Computed properties of Ga3As2Se (P-3m1)

Ga3As2Se was derived from Sc3As2S (P-3m1) by replacing S by Se, then replacing Sc by Ga.

Method
The geometry is from r2SCAN (VASP, 500 eV cutoff) under symmetry constraints. Single-point runs followed with the hybrid HSE06 (VASP). Values from the machine-learned potential SevenNet-l3i5 and MS-B86bl (VASP) follow a separate relaxation.

Computing times, on virtual CPUs of a shared Intel Xeon server
Method | k-points | One run
r2SCAN (VASP) | 12×12×4 | not given
r2SCAN (GPAW) | 12×12×4 | 2.1 min on 4 CPUs
MS-B86bl (VASP) | 12×12×4 | not given
HSE06 (VASP) | 10×10×4 | not given
SevenNet-l3i5 | n/a | under 1 s on 1 CPU
One run is the wall time to compute the 6-atom cell from scratch, at fixed geometry with those k-points, plus any analysis of its bands, orbitals and charges, which differs between methods. HSE06 (VASP) takes its exact exchange from every second k-point along each axis.

A machine-learned potential finds that this structure, once disturbed, distorts and gains at least 43 meV per atom. HSE06 tends to make a metal's bands too wide and its moments too large, so a GGA is often nearer to measurement. MS-B86bl is a meta-GGA “made simple”, meant for molecules on metals. The density of states is a broadened average over interpolated bands, and can be 20% or more from the value at the Fermi level itself.

Properties
Formation energy (eV/atom): r2SCAN gives −0.195, SevenNet-l3i5 gives −0.157, MS-B86bl gives −0.128
Volume per atom (Å³): r2SCAN gives 19.32, SevenNet-l3i5 gives 19.88, MS-B86bl gives 19.41
Bulk modulus (GPa): SevenNet-l3i5 gives 61
Density of states at E_F (states/eV per atom): r2SCAN gives 0.32, HSE06 gives 0.25, MS-B86bl gives 0.36

It has no band gap in r2SCAN. It has none in HSE06 either.

Stability
At 0 K, SevenNet-l3i5 finds it unstable, with imaginary vibration at the zone centre (down to 54i cm⁻¹).

Structure
data_Ga3As2Se
_symmetry_space_group_name_H-M 'P-3m1'
_symmetry_Int_Tables_number 164
_cell_length_a 3.781
_cell_length_b 3.781
_cell_length_c 9.36
_cell_angle_alpha 90
_cell_angle_beta 90
_cell_angle_gamma 120
loop_
_atom_site_label
_atom_site_fract_x
_atom_site_fract_y
_atom_site_fract_z
Se1 0 0 0.5
Ga1 0 0 0
Ga2 0.3333 0.6667 0.3196
As1 0.6667 0.3333 0.1675